Tetragonal LaLuTi2O6 from first principles

LaLuTi2O6 was built from LaYTi2O6 (P4/mmm; itself made from LaTiO3 by substitution) by replacing Y by Lu.

We optimised the atoms and lattice with plane-wave PBE in VASP, keeping the symmetry. For comparison we relaxed it with the machine-learned potential MACE-MPA-0.

Computing times, on virtual CPUs of a shared server
Method | k-points | One run
PBE (VASP) | 8×8×4 | 80 s on 4 CPUs
r2SCAN (VASP) | 8×8×4 | 5.2 min on 2 CPUs
MACE-MPA-0 | n/a | under 1 s on 1 CPU
One run is the wall time to compute the 10-atom cell from scratch, at fixed geometry with those k-points, plus any analysis of its bands, orbitals and charges, which differs between methods.

A machine-learned potential finds that this structure, once disturbed, distorts and gains at least 213 meV per atom. The density of states is a broadened average over interpolated bands, and can be 20% or more from the value at the Fermi level itself. PBE (VASP): With the Lu_3 pseudopotential, Lu's bonds to O and F come out up to about 1% shorter than in all-electron runs with the same functional, and volumes up to 4% smaller.

Tetragonal, P4/mmm (No. 123), with a = 3.908 Å, c = 7.807 Å
O 4i (0, 1/2, 0.236), 1c (1/2, 1/2, 0), 1d (1/2, 1/2, 1/2)
Ti 2h (1/2, 1/2, 0.245)
Lu 1a (0, 0, 0)
La 1b (0, 0, 1/2)

At 0 K, MACE-MPA-0 finds it unstable, with imaginary vibration at the zone centre (down to 137i cm⁻¹).

Property | PBE | MACE-MPA-0
Formation energy (eV/atom) | −3.031 | −3.173
Volume per atom (Å³) | 11.92 | 11.89
Density of states at E_F (states/eV per atom) | 0.42 | n/a

It has no band gap in PBE.